Relaxed structures: Ni7PtAl4

In Ni7PtAl4, every Pt atom was replaced by Y, Pd or Au. Each began in the structure of Ni7PtAl4, and the atoms and the lattice relaxed within its symmetry.

Ni7PtAl4 (Pm), relaxed in r2SCAN+rVV10:
{"group": "Pm", "cell": {"a": 5.014, "b": 3.76, "c": 7.388, "beta": 90.64}, "sites": [["Al", "1a", 0.3225, 0, 0.4088], ["Al", "1a", 0.8356, 0, 0.0918], ["Al", "1b", 0.1664, 0.5, 0.899], ["Al", "1b", 0.6748, 0.5, 0.604], ["Ni", "1a", 0.3372, 0, 0.067], ["Ni", "1a", 0.43, 0, 0.7373], ["Ni", "1a", 0.8557, 0, 0.4308], ["Ni", "1a", 0.9312, 0, 0.7648], ["Ni", "1b", 0.0703, 0.5, 0.2316], ["Ni", "1b", 0.1549, 0.5, 0.5743], ["Ni", "1b", 0.6519, 0.5, 0.9224], ["Pt", "1b", 0.5695, 0.5, 0.2682]]}

Ni7PtAl4 (Pm), relaxed in HISS:
{"group": "Pm", "cell": {"a": 5.006, "b": 3.791, "c": 7.289, "beta": 91.1}, "sites": [["Al", "1a", 0.3049, 0, 0.4058], ["Al", "1a", 0.8209, 0, 0.0941], ["Al", "1b", 0.1822, 0.5, 0.8971], ["Al", "1b", 0.6914, 0.5, 0.6068], ["Ni", "1a", 0.3262, 0, 0.0655], ["Ni", "1a", 0.4464, 0, 0.7322], ["Ni", "1a", 0.8422, 0, 0.4328], ["Ni", "1a", 0.948, 0, 0.7711], ["Ni", "1b", 0.0534, 0.5, 0.2245], ["Ni", "1b", 0.1663, 0.5, 0.5716], ["Ni", "1b", 0.6648, 0.5, 0.9257], ["Pt", "1b", 0.5533, 0.5, 0.2727]]}

Ni7PtAl4 (Pm), relaxed in HSE06:
{"group": "Pm", "cell": {"a": 5.03, "b": 3.789, "c": 7.356, "beta": 90.83}, "sites": [["Al", "1a", 0.3107, 0, 0.4063], ["Al", "1a", 0.8252, 0, 0.094], ["Al", "1b", 0.1773, 0.5, 0.8973], ["Al", "1b", 0.6863, 0.5, 0.606], ["Ni", "1a", 0.33, 0, 0.0659], ["Ni", "1a", 0.4403, 0, 0.7333], ["Ni", "1a", 0.8473, 0, 0.4321], ["Ni", "1a", 0.9416, 0, 0.7697], ["Ni", "1b", 0.0597, 0.5, 0.2263], ["Ni", "1b", 0.1625, 0.5, 0.5726], ["Ni", "1b", 0.6598, 0.5, 0.9247], ["Pt", "1b", 0.5592, 0.5, 0.2718]]}

YNi7Al4 (Pm), relaxed in PBEsol:
{"group": "Pm", "cell": {"a": 4.91, "b": 3.824, "c": 8.368, "beta": 99.23}, "sites": [["Al", "1a", 0.2227, 0, 0.4078], ["Al", "1a", 0.912, 0, 0.0574], ["Al", "1b", 0.1909, 0.5, 0.8807], ["Al", "1b", 0.6068, 0.5, 0.6371], ["Ni", "1a", 0.3986, 0, 0.7346], ["Ni", "1a", 0.4062, 0, 0.0395], ["Ni", "1a", 0.7527, 0, 0.5042], ["Ni", "1a", 0.9192, 0, 0.7758], ["Ni", "1b", 0.0875, 0.5, 0.5831], ["Ni", "1b", 0.1498, 0.5, 0.173], ["Ni", "1b", 0.6846, 0.5, 0.9263], ["Y", "1b", 0.669, 0.5, 0.2806]]}

YNi7Al4 (Pm), relaxed in r2SCAN+rVV10:
{"group": "Pm", "cell": {"a": 4.904, "b": 3.833, "c": 8.369, "beta": 99.37}, "sites": [["Al", "1a", 0.221, 0, 0.4089], ["Al", "1a", 0.9137, 0, 0.057], ["Al", "1b", 0.1913, 0.5, 0.8808], ["Al", "1b", 0.6069, 0.5, 0.6377], ["Ni", "1a", 0.3995, 0, 0.7335], ["Ni", "1a", 0.4066, 0, 0.0371], ["Ni", "1a", 0.7514, 0, 0.506], ["Ni", "1a", 0.9213, 0, 0.7765], ["Ni", "1b", 0.0872, 0.5, 0.5835], ["Ni", "1b", 0.1481, 0.5, 0.1724], ["Ni", "1b", 0.6856, 0.5, 0.926], ["Y", "1b", 0.6673, 0.5, 0.2807]]}

YNi7Al4 (Pm), relaxed in HISS:
{"group": "Pm", "cell": {"a": 4.927, "b": 3.831, "c": 8.312, "beta": 99.6}, "sites": [["Al", "1a", 0.213, 0, 0.4145], ["Al", "1a", 0.9095, 0, 0.0534], ["Al", "1b", 0.1981, 0.5, 0.8792], ["Al", "1b", 0.6183, 0.5, 0.6418], ["Ni", "1a", 0.4028, 0, 0.0373], ["Ni", "1a", 0.4075, 0, 0.7284], ["Ni", "1a", 0.7453, 0, 0.5054], ["Ni", "1a", 0.9344, 0, 0.7781], ["Ni", "1b", 0.0915, 0.5, 0.5807], ["Ni", "1b", 0.1364, 0.5, 0.1734], ["Ni", "1b", 0.6873, 0.5, 0.9271], ["Y", "1b", 0.6559, 0.5, 0.2806]]}

YNi7Al4 (Pm), relaxed in HSE06:
{"group": "Pm", "cell": {"a": 4.939, "b": 3.839, "c": 8.369, "beta": 99.55}, "sites": [["Al", "1a", 0.2149, 0, 0.4119], ["Al", "1a", 0.9106, 0, 0.055], ["Al", "1b", 0.1964, 0.5, 0.8798], ["Al", "1b", 0.6149, 0.5, 0.6405], ["Ni", "1a", 0.4043, 0, 0.7297], ["Ni", "1a", 0.4043, 0, 0.0375], ["Ni", "1a", 0.7468, 0, 0.5057], ["Ni", "1a", 0.9303, 0, 0.7779], ["Ni", "1b", 0.0904, 0.5, 0.5819], ["Ni", "1b", 0.1406, 0.5, 0.1723], ["Ni", "1b", 0.6865, 0.5, 0.9265], ["Y", "1b", 0.66, 0.5, 0.2814]]}

Ni7PdAl4 (Pm), relaxed in PBEsol:
{"group": "Pm", "cell": {"a": 5.017, "b": 3.754, "c": 7.39, "beta": 90.47}, "sites": [["Al", "1a", 0.3209, 0, 0.4065], ["Al", "1a", 0.8365, 0, 0.0929], ["Al", "1b", 0.1693, 0.5, 0.9], ["Al", "1b", 0.6724, 0.5, 0.604], ["Ni", "1a", 0.3409, 0, 0.0675], ["Ni", "1a", 0.4284, 0, 0.7361], ["Ni", "1a", 0.8533, 0, 0.4314], ["Ni", "1a", 0.9301, 0, 0.7641], ["Ni", "1b", 0.0707, 0.5, 0.2331], ["Ni", "1b", 0.1527, 0.5, 0.5737], ["Ni", "1b", 0.6544, 0.5, 0.9225], ["Pd", "1b", 0.5705, 0.5, 0.2682]]}

Ni7PdAl4 (Pm), relaxed in r2SCAN+rVV10:
{"group": "Pm", "cell": {"a": 5.005, "b": 3.761, "c": 7.37, "beta": 90.51}, "sites": [["Al", "1a", 0.3202, 0, 0.4069], ["Al", "1a", 0.8368, 0, 0.0923], ["Al", "1b", 0.1694, 0.5, 0.9001], ["Al", "1b", 0.6728, 0.5, 0.6043], ["Ni", "1a", 0.34, 0, 0.0669], ["Ni", "1a", 0.4304, 0, 0.7357], ["Ni", "1a", 0.8523, 0, 0.4318], ["Ni", "1a", 0.9321, 0, 0.7642], ["Ni", "1b", 0.0684, 0.5, 0.2324], ["Ni", "1b", 0.1536, 0.5, 0.5734], ["Ni", "1b", 0.6557, 0.5, 0.923], ["Pd", "1b", 0.5683, 0.5, 0.2689]]}

Ni7PdAl4 (Pm), relaxed in HISS:
{"group": "Pm", "cell": {"a": 5.005, "b": 3.78, "c": 7.296, "beta": 90.8}, "sites": [["Al", "1a", 0.3024, 0, 0.4036], ["Al", "1a", 0.825, 0, 0.0948], ["Al", "1b", 0.1842, 0.5, 0.8972], ["Al", "1b", 0.6879, 0.5, 0.6081], ["Ni", "1a", 0.3317, 0, 0.0647], ["Ni", "1a", 0.4435, 0, 0.7294], ["Ni", "1a", 0.8412, 0, 0.4345], ["Ni", "1a", 0.9454, 0, 0.7709], ["Ni", "1b", 0.0551, 0.5, 0.2242], ["Ni", "1b", 0.1624, 0.5, 0.5712], ["Ni", "1b", 0.6662, 0.5, 0.9266], ["Pd", "1b", 0.555, 0.5, 0.2747]]}

Ni7PdAl4 (Pm), relaxed in HSE06:
{"group": "Pm", "cell": {"a": 5.026, "b": 3.784, "c": 7.35, "beta": 90.68}, "sites": [["Al", "1a", 0.3082, 0, 0.404], ["Al", "1a", 0.8277, 0, 0.0947], ["Al", "1b", 0.1798, 0.5, 0.8978], ["Al", "1b", 0.6837, 0.5, 0.607], ["Ni", "1a", 0.334, 0, 0.0654], ["Ni", "1a", 0.4388, 0, 0.731], ["Ni", "1a", 0.8455, 0, 0.4336], ["Ni", "1a", 0.9406, 0, 0.7693], ["Ni", "1b", 0.0597, 0.5, 0.2263], ["Ni", "1b", 0.1599, 0.5, 0.5719], ["Ni", "1b", 0.6626, 0.5, 0.9255], ["Pd", "1b", 0.5596, 0.5, 0.2734]]}

Ni7AuAl4 (Pm), relaxed in PBEsol:
{"group": "Pm", "cell": {"a": 5.038, "b": 3.76, "c": 7.491, "beta": 91.65}, "sites": [["Al", "1a", 0.3091, 0, 0.4105], ["Al", "1a", 0.8525, 0, 0.0871], ["Al", "1b", 0.1722, 0.5, 0.8977], ["Al", "1b", 0.665, 0.5, 0.6094], ["Au", "1b", 0.5806, 0.5, 0.2644], ["Ni", "1a", 0.3488, 0, 0.0663], ["Ni", "1a", 0.4222, 0, 0.7349], ["Ni", "1a", 0.8462, 0, 0.4348], ["Ni", "1a", 0.9247, 0, 0.7649], ["Ni", "1b", 0.0796, 0.5, 0.2317], ["Ni", "1b", 0.1415, 0.5, 0.577], ["Ni", "1b", 0.6577, 0.5, 0.9214]]}

Ni7AuAl4 (Pm), relaxed in r2SCAN+rVV10:
{"group": "Pm", "cell": {"a": 5.028, "b": 3.763, "c": 7.475, "beta": 91.62}, "sites": [["Al", "1a", 0.3084, 0, 0.4106], ["Al", "1a", 0.8532, 0, 0.0869], ["Al", "1b", 0.1719, 0.5, 0.8978], ["Al", "1b", 0.6648, 0.5, 0.6096], ["Au", "1b", 0.5794, 0.5, 0.2652], ["Ni", "1a", 0.3488, 0, 0.0655], ["Ni", "1a", 0.4233, 0, 0.7344], ["Ni", "1a", 0.8457, 0, 0.4354], ["Ni", "1a", 0.9259, 0, 0.7651], ["Ni", "1b", 0.0783, 0.5, 0.2309], ["Ni", "1b", 0.1418, 0.5, 0.5768], ["Ni", "1b", 0.6585, 0.5, 0.9218]]}

Ni7AuAl4 (Pm), relaxed in HISS:
{"group": "Pm", "cell": {"a": 5.02, "b": 3.794, "c": 7.392, "beta": 91.7}, "sites": [["Al", "1a", 0.2865, 0, 0.4057], ["Al", "1a", 0.8407, 0, 0.09], ["Al", "1b", 0.1876, 0.5, 0.8928], ["Al", "1b", 0.6859, 0.5, 0.6172], ["Au", "1b", 0.5641, 0.5, 0.2731], ["Ni", "1a", 0.3408, 0, 0.0636], ["Ni", "1a", 0.4363, 0, 0.7265], ["Ni", "1a", 0.832, 0, 0.4388], ["Ni", "1a", 0.9406, 0, 0.7733], ["Ni", "1b", 0.0633, 0.5, 0.2193], ["Ni", "1b", 0.1538, 0.5, 0.5716], ["Ni", "1b", 0.6683, 0.5, 0.9282]]}

Ni7AuAl4 (Pm), relaxed in HSE06:
{"group": "Pm", "cell": {"a": 5.043, "b": 3.794, "c": 7.455, "beta": 91.69}, "sites": [["Al", "1a", 0.2931, 0, 0.4066], ["Al", "1a", 0.8444, 0, 0.0896], ["Al", "1b", 0.1832, 0.5, 0.8938], ["Al", "1b", 0.6794, 0.5, 0.6153], ["Au", "1b", 0.5698, 0.5, 0.2711], ["Ni", "1a", 0.3437, 0, 0.064], ["Ni", "1a", 0.4312, 0, 0.7282], ["Ni", "1a", 0.8367, 0, 0.4381], ["Ni", "1a", 0.9349, 0, 0.7716], ["Ni", "1b", 0.069, 0.5, 0.222], ["Ni", "1b", 0.1495, 0.5, 0.5733], ["Ni", "1b", 0.665, 0.5, 0.9263]]}
